Relaxed structures: La2GeBr2

Biaxial strain was applied to a sheet of La2GeBr2 in its plane. Positive strain is tensile. Only the atoms relaxed in the strained cells.

A sheet of La2GeBr2, relaxed in r2SCAN (VASP):
5
Lattice="4.4252 0 0 -2.2126 3.8324 0 0 0 19.9382" pbc="T T F"
Br 2.213 1.277 6.493
La 0 2.555 8.265
Ge 0 0 9.969
La 2.213 1.277 11.673
Br 0 2.555 13.446

A sheet of La2GeBr2, relaxed in PBEsol (VASP):
5
Lattice="4.3639 0 0 -2.1819 3.7792 0 0 0 19.9382" pbc="T T F"
Br 2.182 1.26 6.537
La 0 2.519 8.272
Ge 0 0 9.969
La 2.182 1.26 11.666
Br 0 2.519 13.401

A sheet of La2GeBr2, relaxed in LDA (Quantum ESPRESSO):
5
Lattice="4.3245 0 0 -2.1622 3.7451 0 0 0 19.9382" pbc="T T F"
Br 2.162 1.248 6.567
La 0 2.497 8.281
Ge 0 0 9.969
La 2.162 1.248 11.657
Br 0 2.497 13.371

A sheet of La2GeBr2, relaxed in TPSS (VASP):
5
Lattice="4.3971 0 0 -2.1986 3.808 0 0 0 19.9382" pbc="T T F"
Br 2.199 1.269 6.474
La 0 2.539 8.256
Ge 0 0 9.969
La 2.199 1.269 11.682
Br 0 2.539 13.464

A sheet of La2GeBr2, +0.8% biaxial strain in its plane, relaxed in r2SCAN (VASP):
5
Lattice="4.4604 0 0 -2.2302 3.8628 0 0 0 19.9382" pbc="T T F"
Br 2.23 1.288 6.521
La 0 2.575 8.275
Ge 0 0 9.969
La 2.23 1.288 11.664
Br 0 2.575 13.417

A sheet of La2GeBr2, +0.8% biaxial strain in its plane, relaxed in PBEsol (VASP):
5
Lattice="4.3989 0 0 -2.1995 3.8096 0 0 0 19.9382" pbc="T T F"
Br 2.199 1.27 6.569
La 0 2.54 8.283
Ge 0 0 9.969
La 2.199 1.27 11.655
Br 0 2.54 13.37

A sheet of La2GeBr2, +0.8% biaxial strain in its plane, relaxed in LDA (Quantum ESPRESSO):
5
Lattice="4.3583 0 0 -2.1792 3.7744 0 0 0 19.9382" pbc="T T F"
Br 2.179 1.258 6.599
La 0 2.516 8.292
Ge 0 0 9.969
La 2.179 1.258 11.646
Br 0 2.516 13.339

A sheet of La2GeBr2, +0.8% biaxial strain in its plane, relaxed in TPSS (VASP):
5
Lattice="4.4324 0 0 -2.2162 3.8386 0 0 0 19.9382" pbc="T T F"
Br 2.216 1.28 6.505
La 0 2.559 8.266
Ge 0 0 9.969
La 2.216 1.28 11.672
Br 0 2.559 13.433

A sheet of La2GeBr2, +1.6% biaxial strain in its plane, relaxed in r2SCAN (VASP):
5
Lattice="4.4958 0 0 -2.2479 3.8935 0 0 0 19.9382" pbc="T T F"
Br 2.248 1.298 6.551
La 0 2.596 8.285
Ge 0 0 9.969
La 2.248 1.298 11.653
Br 0 2.596 13.387

A sheet of La2GeBr2, +1.6% biaxial strain in its plane, relaxed in PBEsol (VASP):
5
Lattice="4.4338 0 0 -2.2169 3.8398 0 0 0 19.9382" pbc="T T F"
Br 2.217 1.28 6.601
La 0 2.56 8.294
Ge 0 0 9.969
La 2.217 1.28 11.645
Br 0 2.56 13.338

A sheet of La2GeBr2, +1.6% biaxial strain in its plane, relaxed in LDA (Quantum ESPRESSO):
5
Lattice="4.3929 0 0 -2.1965 3.8044 0 0 0 19.9382" pbc="T T F"
Br 2.196 1.268 6.632
La 0 2.536 8.303
Ge 0 0 9.969
La 2.196 1.268 11.635
Br 0 2.536 13.306

A sheet of La2GeBr2, +1.6% biaxial strain in its plane, relaxed in TPSS (VASP):
5
Lattice="4.4676 0 0 -2.2338 3.869 0 0 0 19.9382" pbc="T T F"
Br 2.234 1.29 6.536
La 0 2.579 8.277
Ge 0 0 9.969
La 2.234 1.29 11.661
Br 0 2.579 13.403

A sheet of La2GeBr2, +2.4% biaxial strain in its plane, relaxed in r2SCAN (VASP):
5
Lattice="4.5312 0 0 -2.2656 3.9241 0 0 0 19.9382" pbc="T T F"
Br 2.266 1.308 6.58
La 0 2.616 8.294
Ge 0 0 9.969
La 2.266 1.308 11.644
Br 0 2.616 13.358

A sheet of La2GeBr2, +2.4% biaxial strain in its plane, relaxed in PBEsol (VASP):
5
Lattice="4.4687 0 0 -2.2344 3.87 0 0 0 19.9382" pbc="T T F"
Br 2.234 1.29 6.632
La 0 2.58 8.304
Ge 0 0 9.969
La 2.234 1.29 11.634
Br 0 2.58 13.306

A sheet of La2GeBr2, +2.4% biaxial strain in its plane, relaxed in LDA (Quantum ESPRESSO):
5
Lattice="4.4275 0 0 -2.2138 3.8343 0 0 0 19.9382" pbc="T T F"
Br 2.214 1.278 6.664
La 0 2.556 8.313
Ge 0 0 9.969
La 2.214 1.278 11.625
Br 0 2.556 13.274

A sheet of La2GeBr2, +2.4% biaxial strain in its plane, relaxed in TPSS (VASP):
5
Lattice="4.5027 0 0 -2.2514 3.8995 0 0 0 19.9382" pbc="T T F"
Br 2.251 1.3 6.565
La 0 2.6 8.287
Ge 0 0 9.969
La 2.251 1.3 11.651
Br 0 2.6 13.373
